Crystal record: Ca5OTe4 (I4/mmm)

Ca5OTe4 was modelled from Pb5OS4 (I4/mmm; itself made from PbS by substitution) by replacing Pb by Ca, then replacing S by Te.

Structure relaxed by PBEsol in the program VASP. Also run on that structure: LAK (VASP). Relaxed separately: the machine-learned potential SevenNet-l3i5.

Computing times, on virtual CPUs of a shared server
Method | k-points | One run
PBEsol (VASP) | 6×6×6 | 3 min on 2 CPUs
LAK (VASP) | 6×6×6 | 20 min on 2 CPUs
SevenNet-l3i5 | n/a | under 1 s on 1 CPU
One run is the wall time to compute the 10-atom cell from scratch, at fixed geometry with those k-points, plus any analysis of its bands, orbitals and charges, which differs between methods.

A machine-learned potential finds that this structure, once disturbed, distorts and gains at least 116 meV per atom. Spin-orbit coupling is left out of the properties listed below, though the crystal holds Te.

{"space_group": "I4/mmm (No. 139)", "abc_angstrom": [4.354, 4.354, 29.897], "angles": [90, 90, 90], "sites": [["O", "2b", 0, 0, 0.5], ["Te", "4e", 0, 0, 0.0967], ["Te", "4e", 0, 0, 0.3074], ["Ca", "4e", 0, 0, 0.4243], ["Ca", "2a", 0, 0, 0], ["Ca", "4e", 0, 0, 0.202]]}

Property | PBEsol | SevenNet-l3i5 | LAK
Band gap (eV) | 1.03 | n/a | 1.59
Formation energy (eV/atom) | −1.734 | −1.722 | n/a
Volume per atom (Å³) | 28.34 | 29.77 | n/a
Bulk modulus (GPa) | n/a | 34 | n/a
Harmonic-mean electron mass (m_e) | 0.439 | n/a | 0.496
Harmonic-mean hole mass (m_e) | 0.32 | n/a | 0.39

In PBEsol the gap is nearly direct; the valence edge is mainly Te p; the conduction edge is mainly Ca d.

At 0 K, SevenNet-l3i5 finds it unstable, with imaginary vibration at the zone centre (down to 192i cm⁻¹).